Sc3Au2Al4 (C2/m)

This crystal was built from Sc3Au2Ga4 (C2/m) by replacing Ga by Al.

r2SCAN: meta-GGA DFT (our DFT code), gave the structure
HSE06: hybrid DFT (our DFT code), relaxed for itself
PBEsol: plane-wave DFT (GPAW), relaxed for itself
SevenNet-0: machine-learned potential, relaxed for itself

Computing times, on virtual CPUs of a shared AMD EPYC server
Method | k-points | One run
r2SCAN (our DFT code) | 7×7×4 | 46 s on 1 CPU
r2SCAN (VASP) | 7×7×4 | not given
PBEsol (GPAW) | 7×7×4 | not given
r2SCAN-L (VASP) | 7×7×4 | not given
r2SCAN+SOC (our DFT code) | 7×7×4 | 52 s on 2 CPUs
HSE06 (our DFT code) | 7×7×4 | 48 s on 4 CPUs
SevenNet-0 | n/a | under 1 s on 1 CPU
One run is the wall time to compute the 9-atom cell from scratch, at fixed geometry with those k-points, plus any analysis of its bands, orbitals and charges, which differs between methods.

A machine-learned potential finds that this structure, once disturbed, distorts and gains at least 7 meV per atom. HSE06 tends to make a metal's bands too wide and its moments too large, so a GGA is often nearer to measurement. The density of states is a broadened average over interpolated bands, and can be 20% or more from the value at the Fermi level itself.

The crystal is monoclinic, C2/m (No. 12), with a = 10.066 Å, b = 4.452 Å, c = 8.316 Å, β = 117.2°. Its sites are Sc 2a (0, 0, 0), 4i (0.3340, 0, 0.334); Al 4i (0.0465, 0, 0.377), 4i (0.7302, 0, 0.067); Au 4i (0.6103, 0, 0.278).

At 0 K, SevenNet-0 finds it unstable, with imaginary vibration at the zone centre (down to 45i cm⁻¹).

Property | Method and value
Formation energy (eV/atom) | r2SCAN gives −0.697, HSE06 gives −0.697, PBEsol gives −0.673, SevenNet-0 gives −0.648
Volume per atom (Å³) | r2SCAN gives 18.41, HSE06 gives 18.53, PBEsol gives 17.89, SevenNet-0 gives 18.40
Bulk modulus (GPa) | SevenNet-0 gives 81
Density of states at E_F (states/eV per atom) | r2SCAN gives 0.56, HSE06 gives 0.43, PBEsol gives 0.69

It has no band gap in r2SCAN, and the states at the Fermi level are mainly Sc d. It has none in HSE06 either.